Relaxed structures: NiCu

Films of NiCu with (100) faces were cut to different thicknesses. Each has the bulk's composition, and bare surfaces. Indices refer to the conventional cell of the ordered crystal (C2/m). On the cubic axes of the simpler crystal in which Ni and Cu aren't told apart, (100) is of the type {110}. The in-plane lattice was held at the bulk's, and all atoms relaxed.

NiCu (C2/m), spin-polarized, relaxed in PBEsol (VASP):
{"group": "C2/m", "cell": {"a": 7.821, "b": 3.51, "c": 4.97, "beta": 108.23}, "sites": [["Cu", "2b", 0, 0.5, 0], ["Cu", "4i", 0.1651, 0, 0.8327], ["Ni", "2d", 0, 0.5, 0.5], ["Ni", "4i", 0.1691, 0, 0.3409]]}

The (100) surface of NiCu (C2/m), 6.2 Å film, spin-polarized, relaxed in PBEsol (VASP):
10
Lattice="3.5095 0 0 0 4.9698 0 0 0 17.975" pbc="T T F"
Cu 0 3.741 6.534
Ni 0 1.287 6.648
Cu 1.755 0.005 7.714
Ni 1.755 2.473 7.712
Ni 0 1.261 8.988
Cu 0 3.746 8.988
Ni 1.755 0.05 10.263
Cu 1.755 2.518 10.261
Ni 0 1.236 11.327
Cu 0 3.752 11.441

The (100) surface of NiCu (C2/m), 9.9 Å film, spin-polarized, relaxed in PBEsol (VASP):
16
Lattice="3.5095 0 0 0 4.9698 0 0 0 21.6891" pbc="T T F"
Cu 0 3.747 6.534
Ni 0 1.292 6.653
Cu 1.755 0.01 7.717
Ni 1.755 2.48 7.715
Ni 0 1.265 8.994
Cu 0 3.756 8.987
Ni 1.755 0.06 10.247
Cu 1.755 2.515 10.215
Ni 0 1.24 11.442
Cu 0 3.754 11.474
Ni 1.755 0.034 12.695
Cu 1.755 2.513 12.702
Cu 0 1.289 13.972
Ni 0 3.789 13.974
Ni 1.755 0.007 15.036
Cu 1.755 2.522 15.155

The (100) surface of NiCu (C2/m), 13.6 Å film, spin-polarized, relaxed in PBEsol (VASP):
22
Lattice="3.5095 0 0 0 4.9698 0 0 0 25.4032" pbc="T T F"
Cu 0 3.744 6.534
Ni 0 1.289 6.652
Cu 1.755 0.007 7.714
Ni 1.755 2.477 7.715
Ni 0 1.265 8.995
Cu 0 3.756 8.988
Ni 1.755 0.06 10.241
Cu 1.755 2.517 10.214
Ni 0 1.244 11.44
Cu 0 3.761 11.477
Ni 1.755 0.038 12.702
Cu 1.755 2.523 12.702
Cu 0 1.285 13.926
Ni 0 3.802 13.963
Ni 1.755 0.016 15.162
Cu 1.755 2.529 15.189
Cu 0 1.29 16.415
Ni 0 3.781 16.408
Cu 1.755 0.069 17.689
Ni 1.755 2.569 17.689
Ni 0 3.757 18.751
Cu 0 1.302 18.869
